RbCdBiBr6 (P312)

This crystal was built from CsCdBiBr6 (P312) by replacing Cs by Rb.

HSE06: hybrid DFT (VASP), gave the structure
r2SCAN: meta-GGA DFT (VASP), relaxed for itself
PET-OMAD-S: machine-learned potential, relaxed for itself

Computing times, on virtual CPUs of a shared Intel Xeon server
Method | k-points | One run
HSE06 (VASP) | 2×2×2 | not given
r2SCAN (VASP) | 4×4×3 | not given
MS2 (GPAW) | 4×4×3 | 6.7 min on 2 CPUs
TM (VASP) | 4×4×3 | not given
DD-RSH-CAM (VASP) | 2×2×2 | not given
PET-OMAD-S | n/a | under 1 s on 1 CPU
One run is the wall time to compute the 9-atom cell from scratch, at fixed geometry with those k-points, plus any analysis of its bands, orbitals and charges, which differs between methods. One run of DD-RSH-CAM (VASP) leaves out the run for its permittivity. Semilocal runs correct the energies, forces and stresses of HSE06 (VASP) for a coarse k-mesh, and a single run's time leaves them out.

Spin-orbit coupling is left out of the properties listed below, though the crystal holds Bi. The formation energy's elemental references include the Br2 molecule. The HSE06 k-mesh is coarse, which can put its gap about 0.1 eV off.

Property | HSE06 | r2SCAN | PET-OMAD-S
Band gap (eV) | 4.39 | 3.91 | n/a
Formation energy (eV/atom) | −1.189 | −1.305 | −1.139
Volume per atom (Å³) | 39.71 | 38.78 | 37.72
Bulk modulus (GPa) | 12 | 13 | 11
Shear modulus (GPa) | 5 | 5 | 4
Debye temperature from elasticity (K) | 103 | 105 | 97

In HSE06 the gap is nearly direct; the conduction edge is mainly Bi p and Br p. LDA in the program GPAW disagrees on the volume per atom, giving 34.50 Å³. The hybrid DD-RSH-CAM in the program VASP disagrees on the band gap, giving 5.52 eV.

At 0 K, PBEsol in the program VASP finds a vibration that is very soft or unstable, though PBEsol in the program GPAW finds no imaginary vibration at the zone centre.

data_RbCdBiBr6
_symmetry_space_group_name_H-M 'P312'
_symmetry_Int_Tables_number 149
_cell_length_a 7.351
_cell_length_b 7.351
_cell_length_c 7.637
_cell_angle_alpha 90
_cell_angle_beta 90
_cell_angle_gamma 120
loop_
_atom_site_label
_atom_site_fract_x
_atom_site_fract_y
_atom_site_fract_z
Br1 0.6315 0.0075 0.2866
Cd1 0.6667 0.3333 0.5
Rb1 0 0 0
Bi1 0.3333 0.6667 0.5

Rb has 6 Br at 3.50 Å; Cd has 6 Br at 2.80 Å; Bi has 6 Br at 2.87 Å.